Relaxed structures: MgC2

The amount of Te in MgC2 was varied, by putting it in place of one Mg atom in cells of 48, 24 and 12 atoms. In each cell the atoms and the lattice relaxed.

MgC2 (P42/mnm), relaxed in r2SCAN (VASP):
{"group": "P4_2/mnm", "cell": {"a": 3.932, "c": 4.921}, "sites": [["C", "4f", 0.1121, 0.8879, 0.5], ["Mg", "2a", 0, 0, 0]]}

MgC2 (P42/mnm), relaxed in HSEsol (VASP):
{"group": "P4_2/mnm", "cell": {"a": 3.91, "c": 4.898}, "sites": [["C", "4f", 0.1124, 0.8876, 0.5], ["Mg", "2a", 0, 0, 0]]}

Te substituting for Mg in MgC2 (P42/mnm), 6.25% Te, relaxed in r2SCAN (VASP):
{"group": "Immm", "cell": {"a": 9.84, "b": 11.257, "c": 11.271}, "sites": [["C", "4g", 0, 0.2041, 0], ["C", "4g", 0, 0.3143, 0], ["C", "4h", 0, 0.197, 0.5], ["C", "4h", 0, 0.308, 0.5], ["C", "8l", 0, 0.0555, 0.2834], ["C", "8l", 0, 0.4445, 0.2569], ["C", "8m", 0.2444, 0.5, 0.0555], ["C", "8m", 0.2477, 0, 0.0562], ["C", "16o", 0.2499, 0.2538, 0.1946], ["Mg", "2b", 0, 0.5, 0.5], ["Mg", "2c", 0, 0, 0.5], ["Mg", "2d", 0, 0.5, 0], ["Mg", "8l", 0, 0.2504, 0.2747], ["Mg", "8m", 0.2486, 0, 0.2501], ["Mg", "8n", 0.2453, 0.2711, 0], ["Te", "2a", 0, 0, 0]]}

Te substituting for Mg in MgC2 (P42/mnm), 6.25% Te, relaxed in PBEsol (Quantum ESPRESSO):
{"group": "Immm", "cell": {"a": 9.806, "b": 11.221, "c": 11.228}, "sites": [["C", "4g", 0, 0.2033, 0], ["C", "4g", 0, 0.3146, 0], ["C", "4h", 0, 0.1963, 0.5], ["C", "4h", 0, 0.3085, 0.5], ["C", "8l", 0, 0.056, 0.2829], ["C", "8l", 0, 0.4439, 0.2558], ["C", "8m", 0.2452, 0.5, 0.0561], ["C", "8m", 0.247, 0, 0.0568], ["C", "16o", 0.2499, 0.2538, 0.1941], ["Mg", "2b", 0, 0.5, 0.5], ["Mg", "2c", 0, 0, 0.5], ["Mg", "2d", 0, 0.5, 0], ["Mg", "8l", 0, 0.2503, 0.2717], ["Mg", "8m", 0.2484, 0, 0.2502], ["Mg", "8n", 0.2469, 0.2703, 0], ["Te", "2a", 0, 0, 0]]}

Te substituting for Mg in MgC2 (P42/mnm), 6.25% Te, relaxed in HSE06 (VASP):
{"group": "Immm", "cell": {"a": 9.874, "b": 11.237, "c": 11.252}, "sites": [["C", "4g", 0, 0.204, 0], ["C", "4g", 0, 0.3141, 0], ["C", "4h", 0, 0.1972, 0.5], ["C", "4h", 0, 0.3081, 0.5], ["C", "8l", 0, 0.0554, 0.2831], ["C", "8l", 0, 0.4445, 0.2572], ["C", "8m", 0.2446, 0.5, 0.0554], ["C", "8m", 0.2465, 0, 0.0561], ["C", "16o", 0.2497, 0.2535, 0.1947], ["Mg", "2b", 0, 0.5, 0.5], ["Mg", "2c", 0, 0, 0.5], ["Mg", "2d", 0, 0.5, 0], ["Mg", "8l", 0, 0.2503, 0.2737], ["Mg", "8m", 0.2482, 0, 0.2501], ["Mg", "8n", 0.2455, 0.2697, 0], ["Te", "2a", 0, 0, 0]]}

Te substituting for Mg in MgC2 (P42/mnm), 6.25% Te, relaxed in HSEsol (VASP):
{"group": "Immm", "cell": {"a": 9.782, "b": 11.187, "c": 11.201}, "sites": [["C", "4g", 0, 0.2036, 0], ["C", "4g", 0, 0.3141, 0], ["C", "4h", 0, 0.1968, 0.5], ["C", "4h", 0, 0.3081, 0.5], ["C", "8l", 0, 0.0556, 0.2828], ["C", "8l", 0, 0.4443, 0.2563], ["C", "8m", 0.245, 0.5, 0.0556], ["C", "8m", 0.247, 0, 0.0563], ["C", "16o", 0.2497, 0.2535, 0.1945], ["Mg", "2b", 0, 0.5, 0.5], ["Mg", "2c", 0, 0, 0.5], ["Mg", "2d", 0, 0.5, 0], ["Mg", "8l", 0, 0.2503, 0.2719], ["Mg", "8m", 0.2483, 0, 0.2502], ["Mg", "8n", 0.2465, 0.2695, 0], ["Te", "2a", 0, 0, 0]]}

Te substituting for Mg in MgC2 (P42/mnm), 12.5% Te, relaxed in r2SCAN (VASP):
{"group": "Fmmm", "cell": {"a": 9.874, "b": 11.325, "c": 11.402}, "sites": [["C", "8h", 0, 0.1874, 0.5], ["C", "8h", 0, 0.2028, 0], ["C", "16j", 0.25, 0.25, 0.1951], ["C", "16m", 0, 0.0552, 0.2783], ["C", "16n", 0.2447, 0, 0.0557], ["Mg", "4b", 0, 0, 0.5], ["Mg", "8c", 0, 0.25, 0.25], ["Mg", "8d", 0.25, 0, 0.25], ["Mg", "8e", 0.25, 0.25, 0], ["Te", "4a", 0, 0, 0]]}

Te substituting for Mg in MgC2 (P42/mnm), 12.5% Te, relaxed in PBEsol (Quantum ESPRESSO):
{"group": "Fmmm", "cell": {"a": 9.838, "b": 11.286, "c": 11.349}, "sites": [["C", "8h", 0, 0.1868, 0.5], ["C", "8h", 0, 0.2022, 0], ["C", "16j", 0.25, 0.25, 0.1944], ["C", "16m", 0, 0.0558, 0.2785], ["C", "16n", 0.2442, 0, 0.0564], ["Mg", "4b", 0, 0, 0.5], ["Mg", "8c", 0, 0.25, 0.25], ["Mg", "8d", 0.25, 0, 0.25], ["Mg", "8e", 0.25, 0.25, 0], ["Te", "4a", 0, 0, 0]]}

Te substituting for Mg in MgC2 (P42/mnm), 12.5% Te, relaxed in HSE06 (VASP):
{"group": "Fmmm", "cell": {"a": 9.899, "b": 11.303, "c": 11.378}, "sites": [["C", "8h", 0, 0.1877, 0.5], ["C", "8h", 0, 0.2026, 0], ["C", "16j", 0.25, 0.25, 0.1951], ["C", "16m", 0, 0.0552, 0.2783], ["C", "16n", 0.2437, 0, 0.0556], ["Mg", "4b", 0, 0, 0.5], ["Mg", "8c", 0, 0.25, 0.25], ["Mg", "8d", 0.25, 0, 0.25], ["Mg", "8e", 0.25, 0.25, 0], ["Te", "4a", 0, 0, 0]]}

Te substituting for Mg in MgC2 (P42/mnm), 12.5% Te, relaxed in HSEsol (VASP):
{"group": "Fmmm", "cell": {"a": 9.811, "b": 11.252, "c": 11.325}, "sites": [["C", "8h", 0, 0.1875, 0.5], ["C", "8h", 0, 0.2023, 0], ["C", "16j", 0.25, 0.25, 0.1949], ["C", "16m", 0, 0.0554, 0.2784], ["C", "16n", 0.2441, 0, 0.0558], ["Mg", "4b", 0, 0, 0.5], ["Mg", "8c", 0, 0.25, 0.25], ["Mg", "8d", 0.25, 0, 0.25], ["Mg", "8e", 0.25, 0.25, 0], ["Te", "4a", 0, 0, 0]]}

Te substituting for Mg in MgC2 (P42/mnm), 25% Te, relaxed in r2SCAN (VASP) (doubtful):
12
Lattice="-4.1433 4.1433 0 -4.0572 -4.0572 0 4.1003 -0.0431 5.1016" pbc="T T T"
Mg -4.1 0.043 0.025
C -2.466 -2.466 0.314
C -1.591 -1.591 0.314
Te 0 0 0.352
Mg -2.072 2.072 2.287
C -3.655 -0.402 2.416
C -4.546 0.488 2.416
C 0.469 -0.469 2.472
C -0.469 0.469 2.472
Mg -2.029 -2.029 2.623
C -1.586 -1.586 4.908
C 1.586 1.586 4.908

Te substituting for Mg in MgC2 (P42/mnm), 25% Te, relaxed in PBEsol (Quantum ESPRESSO):
12
Lattice="-4.1233 4.1233 0 -4.0576 -4.0576 0 4.0905 -0.0329 4.9639" pbc="T T T"
C -2.47 -2.47 0.218
C -1.588 -1.588 0.218
Te 0 0 0.263
Mg -2.062 2.062 2.329
C 0.469 -0.469 2.429
C -3.641 -0.416 2.385
C -4.539 0.482 2.385
C -0.469 0.469 2.429
Mg -2.029 -2.029 2.544
C -1.583 -1.583 4.818
C 1.583 1.583 4.818
Mg 0 0 4.949

Te substituting for Mg in MgC2 (P42/mnm), 25% Te, relaxed in LDA (GPAW):
12
Lattice="-4.0716 4.0716 0 -4.0227 -4.0227 0 4.0472 -0.0244 4.8883" pbc="T T T"
C -2.449 -2.449 0.214
C -1.574 -1.574 0.214
Te 0 0 0.271
C -3.602 -0.421 2.342
C -4.492 0.47 2.342
Mg -2.036 2.036 2.323
C 0.466 -0.466 2.384
C -0.466 0.466 2.384
Mg -2.011 -2.011 2.504
C -1.569 -1.569 4.748
C 1.569 1.569 4.748
Mg 0 0 4.857

Te substituting for Mg in MgC2 (P42/mnm), 25% Te, relaxed in HSE06 (VASP):
12
Lattice="-4.1167 4.1167 0 -4.0186 -4.0186 0 4.0677 -0.0491 5.2562" pbc="T T T"
Mg -4.068 0.049 0.122
C -2.445 -2.445 0.403
C -1.573 -1.573 0.403
Te 0 0 0.368
Mg -2.058 2.058 2.272
C 0.466 -0.466 2.477
C -3.624 -0.395 2.494
C -4.512 0.493 2.494
C -0.466 0.466 2.477
Mg -2.009 -2.009 2.71
C -1.568 -1.568 5.03
C 1.568 1.568 5.03

Te substituting for Mg in MgC2 (P42/mnm), 25% Te, relaxed in HSEsol (VASP):
12
Lattice="-4.1111 4.1111 0 -4.0263 -4.0263 0 4.0687 -0.0424 5.0955" pbc="T T T"
Mg -4.069 0.042 0.028
C -2.448 -2.448 0.331
C -1.578 -1.578 0.331
Te 0 0 0.354
Mg -2.056 2.056 2.286
C 0.466 -0.466 2.449
C -3.625 -0.401 2.419
C -4.512 0.486 2.419
C -0.466 0.466 2.449
Mg -2.013 -2.013 2.624
C -1.573 -1.573 4.892
C 1.573 1.573 4.892
